Relaxed structures: Mg3ZnO4

A uniaxial stress strained Mg3ZnO4 along [0001]. Positive strain is tensile. Indices refer to the conventional cell of the ordered crystal (R-3m). On the cubic axes of the simpler crystal in which Mg and Zn aren't told apart, [0001] is of the type <111>. The atoms and the rest of the lattice relaxed, so that the only stress is the imposed one.

Mg3ZnO4 (R-3m), -0.5% uniaxial strain along [0001], relaxed in r2SCAN (VASP):
{"group": "R-3m", "cell": {"a": 2.986, "c": 29.034}, "sites": [["Mg", "3a", 0, 0, 0], ["Mg", "6c", 0, 0, 0.2504], ["O", "6c", 0, 0, 0.1234], ["O", "6c", 0, 0, 0.3748], ["Zn", "3b", 0, 0, 0.5]]}

Mg3ZnO4 (R-3m), -0.5% uniaxial strain along [0001], relaxed in PBEsol (Quantum ESPRESSO):
{"group": "R-3m", "cell": {"a": 2.996, "c": 29.086}, "sites": [["Mg", "3a", 0, 0, 0], ["Mg", "6c", 0, 0, 0.2502], ["O", "6c", 0, 0, 0.1237], ["O", "6c", 0, 0, 0.3749], ["Zn", "3b", 0, 0, 0.5]]}

Mg3ZnO4 (R-3m), -1% uniaxial strain along [0001], relaxed in r2SCAN (VASP):
{"group": "R-3m", "cell": {"a": 2.989, "c": 28.888}, "sites": [["Mg", "3a", 0, 0, 0], ["Mg", "6c", 0, 0, 0.2504], ["O", "6c", 0, 0, 0.1234], ["O", "6c", 0, 0, 0.3748], ["Zn", "3b", 0, 0, 0.5]]}

Mg3ZnO4 (R-3m), -1% uniaxial strain along [0001], relaxed in PBEsol (Quantum ESPRESSO):
{"group": "R-3m", "cell": {"a": 2.999, "c": 28.94}, "sites": [["Mg", "3a", 0, 0, 0], ["Mg", "6c", 0, 0, 0.2502], ["O", "6c", 0, 0, 0.1238], ["O", "6c", 0, 0, 0.3749], ["Zn", "3b", 0, 0, 0.5]]}

Mg3ZnO4 (R-3m), -1.5% uniaxial strain along [0001], relaxed in r2SCAN (VASP):
{"group": "R-3m", "cell": {"a": 2.992, "c": 28.743}, "sites": [["Mg", "3a", 0, 0, 0], ["Mg", "6c", 0, 0, 0.2504], ["O", "6c", 0, 0, 0.1234], ["O", "6c", 0, 0, 0.3748], ["Zn", "3b", 0, 0, 0.5]]}

Mg3ZnO4 (R-3m), -1.5% uniaxial strain along [0001], relaxed in PBEsol (Quantum ESPRESSO):
{"group": "R-3m", "cell": {"a": 3.002, "c": 28.794}, "sites": [["Mg", "3a", 0, 0, 0], ["Mg", "6c", 0, 0, 0.2501], ["O", "6c", 0, 0, 0.1238], ["O", "6c", 0, 0, 0.3749], ["Zn", "3b", 0, 0, 0.5]]}

Mg3ZnO4 (R-3m), -1.5% uniaxial strain along [0001], other dimensions held, relaxed in r2SCAN (VASP):
{"group": "R-3m", "cell": {"a": 2.983, "c": 28.743}, "sites": [["Mg", "3a", 0, 0, 0], ["Mg", "6c", 0, 0, 0.2504], ["O", "6c", 0, 0, 0.1234], ["O", "6c", 0, 0, 0.3748], ["Zn", "3b", 0, 0, 0.5]]}

Mg3ZnO4 (R-3m), -1.5% uniaxial strain along [0001], other dimensions held, relaxed in PBEsol (Quantum ESPRESSO):
{"group": "R-3m", "cell": {"a": 2.993, "c": 28.794}, "sites": [["Mg", "3a", 0, 0, 0], ["Mg", "6c", 0, 0, 0.2502], ["O", "6c", 0, 0, 0.1237], ["O", "6c", 0, 0, 0.3749], ["Zn", "3b", 0, 0, 0.5]]}
